Relaxed structures: C4H10S

In C4H10S, every S atom was replaced by Se or Te. Each began in the structure of C4H10S, and the atoms and the lattice relaxed within its symmetry.

C4H10S (P1), relaxed in rVV10 (our DFT code):
30
Lattice="4.8921 -0.4804 -0.5424 0.5025 5.56 -0.6895 1.1387 0.3369 9.6452" pbc="T T T"
S 5.198 4.322 -0.35
H 4.257 5.123 0.204
H 3.553 2.306 0.96
H 1.182 2.891 1.248
C 4.193 2.732 1.748
C 0.592 3.724 1.656
H 3.632 3.58 2.175
H 5.06 0.87 2.408
H 1.217 4.259 2.386
H 2.533 0.624 2.539
C 4.431 1.67 2.83
C 3.122 1.073 3.355
H 5.006 2.104 3.666
H 2.491 1.845 3.818
H 3.307 0.296 4.108
H 5.315 4.138 4.384
H 2.815 3.878 4.542
H 0.941 0.429 5.137
C 1.275 5.24 5.233
C 2.525 4.388 5.475
H 5.865 5.29 5.608
H 3.37 5.04 5.745
H 3.932 1.97 6.126
H 1.528 2.643 6.302
C 2.313 3.36 6.595
C 3.587 2.601 6.958
H 4.397 3.297 7.217
H 1.94 3.877 7.492
H 2.226 0.986 8.15
S 3.407 1.566 8.47

C4H10S (P1), relaxed in r2SCAN+D3(BJ) (VASP):
30
Lattice="4.8681 -0.4828 -0.5409 0.4889 5.469 -0.6836 1.1426 0.3448 9.6982" pbc="T T T"
S 5.204 4.222 -0.29
H 4.257 5.014 0.232
H 3.549 2.239 0.996
H 1.187 2.81 1.323
C 0.601 3.65 1.708
C 4.176 2.667 1.784
H 3.619 3.518 2.196
H 1.214 4.18 2.444
H 5.023 0.817 2.458
H 2.504 0.6 2.57
C 4.4 1.62 2.869
C 3.089 1.043 3.384
H 4.971 2.056 3.697
H 2.465 1.817 3.839
H 3.262 0.276 4.14
H 5.274 4.068 4.421
H 2.781 3.827 4.57
H 0.914 0.449 5.158
C 1.25 5.177 5.261
C 2.498 4.339 5.498
H 5.821 5.219 5.635
H 3.336 4.996 5.753
H 3.907 1.957 6.133
H 1.519 2.61 6.351
C 2.301 3.33 6.626
C 3.576 2.581 6.969
H 4.38 3.284 7.207
H 1.946 3.847 7.522
H 2.254 0.992 8.176
S 3.431 1.564 8.468

C4H10Se (P1), relaxed in rVV10 (our DFT code):
30
Lattice="4.9175 -0.4963 -0.5514 0.4406 5.182 -0.7855 1.2275 0.2562 10.6183" pbc="T T T"
Se 5.286 3.768 -0.37
H 4.294 4.713 0.217
H 3.57 1.845 1.238
H 1.173 2.342 1.537
C 0.613 3.224 1.874
C 4.216 2.335 1.983
H 3.675 3.238 2.309
H 1.253 3.812 2.546
H 5.02 0.531 2.858
H 2.494 0.371 2.966
C 4.41 1.39 3.178
C 3.077 0.892 3.742
H 4.987 1.898 3.968
H 2.46 1.726 4.105
H 3.228 0.197 4.579
H 5.286 3.731 4.975
H 2.778 3.56 5.106
H 0.855 0.404 5.645
C 1.201 4.917 5.725
C 2.501 4.154 5.992
H 3.324 4.87 6.149
H 5.395 -0.154 6.834
H 4.062 1.89 6.801
H 1.625 2.47 7.045
C 2.394 3.24 7.222
C 3.718 2.58 7.583
H 4.503 3.325 7.766
H 2.04 3.832 8.08
H 2.397 0.848 8.978
Se 3.655 1.574 9.312

C4H10Te (P1), relaxed in rVV10 (our DFT code):
30
Lattice="4.9284 -0.4932 -0.5507 0.4508 5.293 -0.8451 1.26 0.2288 10.9313" pbc="T T T"
Te 5.272 3.833 -0.403
H 4.169 4.875 0.353
H 3.576 1.892 1.452
H 1.18 2.317 1.705
C 0.64 3.216 2.028
C 4.258 2.368 2.174
H 3.749 3.284 2.516
H 1.303 3.817 2.663
H 5.057 0.551 3.023
H 2.546 0.388 3.172
C 4.459 1.412 3.36
C 3.132 0.918 3.94
H 5.053 1.909 4.145
H 2.516 1.754 4.299
H 3.292 0.231 4.781
H 5.341 3.803 5.012
H 2.843 3.644 5.17
H 0.899 0.358 5.744
C 1.244 4.987 5.766
C 2.542 4.229 6.055
H 3.355 4.949 6.236
H 5.429 -0.186 6.928
H 4.13 1.977 6.926
H 1.678 2.514 7.072
C 2.42 3.304 7.276
C 3.754 2.684 7.677
H 4.518 3.451 7.853
H 2.018 3.888 8.119
H 2.247 0.818 9.127
Te 3.665 1.615 9.602

C4H10Te (P1), relaxed in r2SCAN+D3(BJ) (VASP):
30
Lattice="4.9085 -0.4928 -0.5488 0.4531 5.3072 -0.823 1.2488 0.2595 10.8093" pbc="T T T"
Te 5.265 3.862 -0.354
H 4.176 4.877 0.401
H 3.567 1.916 1.43
H 1.174 2.335 1.698
C 0.64 3.23 2.024
C 4.24 2.383 2.156
H 3.732 3.295 2.495
H 1.297 3.81 2.676
H 5.028 0.572 2.992
H 2.531 0.414 3.139
C 4.436 1.428 3.332
C 3.113 0.939 3.904
H 5.028 1.918 4.114
H 2.5 1.773 4.256
H 3.268 0.257 4.742
H 5.314 3.832 4.966
H 2.823 3.682 5.105
H 0.877 0.364 5.669
C 1.232 5.012 5.71
C 2.526 4.26 5.988
H 3.333 4.977 6.171
H 5.4 -0.179 6.848
H 4.109 2.031 6.813
H 1.671 2.549 6.998
C 2.409 3.336 7.198
C 3.741 2.715 7.58
H 4.498 3.483 7.757
H 2.017 3.911 8.043
H 2.262 0.854 8.981
Te 3.656 1.64 9.458

C4H10Se (P1), held on the lattice of C4H10S, relaxed in rVV10 (our DFT code):
30
Lattice="4.8931 -0.4806 -0.5415 0.5022 5.5597 -0.6892 1.1408 0.3372 9.6449" pbc="T T T"
Se 5.329 4.282 -0.367
H 4.302 5.151 0.265
H 3.585 2.325 1.064
H 1.226 2.745 1.387
C 0.678 3.608 1.785
C 4.242 2.711 1.857
H 3.73 3.595 2.274
H 5.013 0.818 2.536
H 1.32 4.142 2.495
H 2.486 0.653 2.566
C 4.398 1.637 2.94
C 3.051 1.084 3.408
H 2.426 1.873 3.847
H 4.956 2.045 3.799
H 3.182 0.3 4.164
H 2.742 3.94 4.423
H 5.236 4.124 4.374
H 0.806 0.446 5.103
C 1.19 5.245 5.195
C 2.47 4.428 5.374
H 3.305 5.1 5.623
H 5.807 5.277 5.589
H 4.022 2.065 5.995
H 1.589 2.621 6.2
C 2.339 3.378 6.484
C 3.659 2.698 6.814
H 4.437 3.429 7.071
H 1.95 3.866 7.39
H 2.237 0.96 8.087
Se 3.538 1.576 8.462

C4H10Se (P1), held on the lattice of C4H10S, relaxed in r2SCAN+D3(BJ) (VASP) (doubtful: a control may not isolate what it is meant to, or may not be quite as described):
30
Lattice="4.9016 -0.4841 -0.5384 0.4793 5.3459 -0.6739 1.1728 0.3668 9.8366" pbc="T T T"
Se 0.51 4.546 0.235
H 4.406 4.969 0.264
H 3.61 2.174 1.111
H 1.23 2.577 1.512
C 4.242 2.584 1.905
C 0.682 3.456 1.858
H 3.725 3.477 2.277
H 1.305 3.994 2.576
H 2.474 0.58 2.654
H 4.991 0.724 2.653
C 4.377 1.554 3.019
C 3.031 1.026 3.486
H 2.409 1.824 3.898
H 4.925 1.987 3.864
H 3.153 0.267 4.259
H 5.231 3.952 4.531
H 2.724 3.8 4.58
H 0.785 0.486 5.211
C 1.164 5.091 5.33
C 2.451 4.304 5.515
H 3.273 4.992 5.738
H 5.79 5.13 5.714
H 4.04 2.013 6.135
H 1.614 2.514 6.391
C 2.351 3.287 6.644
C 3.686 2.642 6.955
H 4.446 3.396 7.172
H 1.975 3.784 7.543
H 2.355 0.922 8.279
Se 3.635 1.564 8.596
